Orthorhombic Ca3P4 from first principles

This crystal was derived from Sr3P4 (Fdd2) by replacing Sr by Ca.

Method
The geometry is from r2SCAN (VASP, 520 eV cutoff) under symmetry constraints. Single-point runs followed with the hybrid HSE06@PBE (GPAW). Values from PBEsol (VASP) follow a separate relaxation.

Computing times, on virtual CPUs of a shared server
Method | k-points | One run
r2SCAN (VASP) | 5×5×5 | not given
r2SCAN (GPAW) | 5×5×5 | 20 min on 8 CPUs
PBEsol (VASP) | 5×5×5 | not given
TASK (GPAW) | 5×5×5 | 20 min on 2 CPUs
HSE06@PBE (GPAW) | 3×3×3 | 11 min on 4 CPUs
One run is the wall time to compute the 14-atom cell from scratch, at fixed geometry with those k-points, plus any analysis of its bands, orbitals and charges, which differs between methods.

The HSE06@PBE k-mesh misses a band edge, which was reached by a step of 0.11 eV along the r2SCAN bands. The formation energy's elemental references include orthorhombic P. In r2SCAN, the valence edge lies off the points of symmetry and was only roughly located, which at times puts the hole mass 10% or more off.

Structure
data_Ca3P4
_symmetry_space_group_name_H-M 'Fdd2'
_symmetry_Int_Tables_number 43
_cell_length_a 13.704
_cell_length_b 16.482
_cell_length_c 5.557
_cell_angle_alpha 90
_cell_angle_beta 90
_cell_angle_gamma 90
loop_
_atom_site_label
_atom_site_fract_x
_atom_site_fract_y
_atom_site_fract_z
P1 0.1668 0.2493 0.0103
P2 0.1618 0.0782 0.5028
Ca1 0.0002 0.3319 0.2431
Ca2 0 0 0.2607

Ca has 8 P at 2.90 to 3.08 Å.

Stability
At 0 K, local-orbital PBE in the program SIESTA finds no imaginary vibration at the zone centre.

Properties
Property | r2SCAN | HSE06@PBE | PBEsol
Band gap (eV) | 1.10 | 1.56 | 0.70
Formation energy (eV/atom) | −1.122 | n/a | −1.003
Volume per atom (Å³) | 22.41 | n/a | 21.58
Harmonic-mean hole mass (m_e) | 1.31 | n/a | 1.15

In r2SCAN the gap is indirect; the valence edge is mainly P p; the conduction edge is mainly Ca d and P p.